Relaxed structures: Au9CuAg2

In Au9CuAg2, every Ag atom was replaced by Li, Ni or Zn. Each began in the structure of Au9CuAg2, and the atoms and the lattice relaxed within its symmetry.

Au9CuAg2 (Cmmm), relaxed in r2SCAN:
{"group": "Cmmm", "cell": {"a": 4.018, "b": 12.335, "c": 8.241}, "sites": [["Ag", "4i", 0, 0.3354, 0], ["Au", "2d", 0, 0, 0.5], ["Au", "4j", 0, 0.3335, 0.5], ["Au", "4l", 0, 0.5, 0.237], ["Au", "8n", 0, 0.1643, 0.2437], ["Cu", "2a", 0, 0, 0]]}

Au9Li2Cu (Cmmm), relaxed in PBEsol:
{"group": "Cmmm", "cell": {"a": 3.979, "b": 11.967, "c": 7.897}, "sites": [["Au", "2d", 0, 0, 0.5], ["Au", "4j", 0, 0.3326, 0.5], ["Au", "4l", 0, 0.5, 0.229], ["Au", "8n", 0, 0.167, 0.2265], ["Cu", "2a", 0, 0, 0], ["Li", "4i", 0, 0.3369, 0]]}

Au9CuNi2 (Cmmm), relaxed in PBEsol:
{"group": "Cmmm", "cell": {"a": 4.063, "b": 12.128, "c": 7.508}, "sites": [["Au", "2d", 0, 0, 0.5], ["Au", "4j", 0, 0.3338, 0.5], ["Au", "4l", 0, 0.5, 0.2225], ["Au", "8n", 0, 0.1669, 0.2246], ["Cu", "2a", 0, 0, 0], ["Ni", "4i", 0, 0.3309, 0]]}

Au9Zn2Cu (Cmmm), relaxed in PBEsol:
{"group": "Cmmm", "cell": {"a": 4.086, "b": 12.115, "c": 7.746}, "sites": [["Au", "2d", 0, 0, 0.5], ["Au", "4j", 0, 0.3322, 0.5], ["Au", "4l", 0, 0.5, 0.2334], ["Au", "8n", 0, 0.1669, 0.2263], ["Cu", "2a", 0, 0, 0], ["Zn", "4i", 0, 0.3395, 0]]}

Au9CuNi2 (Cmmm), held on the lattice of Au9CuAg2, relaxed in r2SCAN:
{"group": "Cmmm", "cell": {"a": 4.018, "b": 12.33, "c": 8.245}, "sites": [["Au", "2d", 0, 0, 0.5], ["Au", "4j", 0, 0.3339, 0.5], ["Au", "4l", 0, 0.5, 0.2177], ["Au", "8n", 0, 0.1671, 0.2209], ["Cu", "2a", 0, 0, 0], ["Ni", "4i", 0, 0.3295, 0]]}

Au9CuNi2 (Cmmm), held on the lattice of Au9CuAg2, relaxed in PBEsol:
{"group": "Cmmm", "cell": {"a": 3.985, "b": 12.179, "c": 8.162}, "sites": [["Au", "2d", 0, 0, 0.5], ["Au", "4j", 0, 0.3338, 0.5], ["Au", "4l", 0, 0.5, 0.2212], ["Au", "8n", 0, 0.167, 0.2242], ["Cu", "2a", 0, 0, 0], ["Ni", "4i", 0, 0.3296, 0]]}
